Crystal record: In3Ga2AlP6 (P3m1)

In3Ga2AlP6 was derived from In3Ga2AlSb6 (P3m1; itself made from InSb by substitution) by rearranging the Al and Ga atoms into a pattern of space group P3m1, then replacing Sb by P.

Structure relaxed by PBEsol in a DFT program. Also run on that structure: the hybrid HSE03. Relaxed separately: the machine-learned potential SevenNet-0+D3(BJ).

Computing times, on virtual CPUs of a shared Intel Xeon (Granite Rapids) server
Method | k-points | One run
PBEsol | 6×6×1 | 2.8 min on 1 CPU
HSE03 | 4×4×1 | 7.9 min on 2 CPUs
SevenNet-0+D3(BJ) | n/a | under 1 s on 1 CPU
One run is the wall time to compute the 24-atom cell from scratch, at fixed geometry with those k-points, plus any analysis of its bands, orbitals and charges, which differs between methods.

The formation energy's elemental references include orthorhombic P.

The crystal is trigonal (P3m1). Its primitive cell in POSCAR format:
In3Ga2AlP6
1.0
4.0034 0 0
-2.0017 3.467 0
0 0 39.3503
Al Ga In P
2 4 6 12
Direct
0.6667 0.3333 0.168
0.6667 0.3333 0.4134
0.6667 0.3333 0.6684
0.3333 0.6667 0.335
0.3333 0.6667 0.835
0.6667 0.3333 0.9134
0 0 0.9969
0 0 0.4972
0.3333 0.6667 0.0852
0.3333 0.6667 0.5854
0 0 0.2519
0 0 0.752
0 0 0.0611
0 0 0.5614
0.3333 0.6667 0.15
0.3333 0.6667 0.6501
0.6667 0.3333 0.2278
0.6667 0.3333 0.7281
0 0 0.3164
0 0 0.8166
0.3333 0.6667 0.3952
0.3333 0.6667 0.895
0.6667 0.3333 0.4732
0.6667 0.3333 0.9731

Property | Method and value
Band gap (eV) | PBEsol gives 0.80, HSE03 gives 1.54
Formation energy (eV/atom) | PBEsol gives −0.303, SevenNet-0+D3(BJ) gives −0.288
Volume per atom (Å³) | PBEsol gives 22.76, SevenNet-0+D3(BJ) gives 22.75
Bulk modulus (GPa) | SevenNet-0+D3(BJ) gives 71

In PBEsol the gap is direct; the valence edge is mainly P p; the conduction edge is mainly Ga s and P s.

At 0 K, SevenNet-0+D3(BJ) finds no imaginary vibration at the zone centre.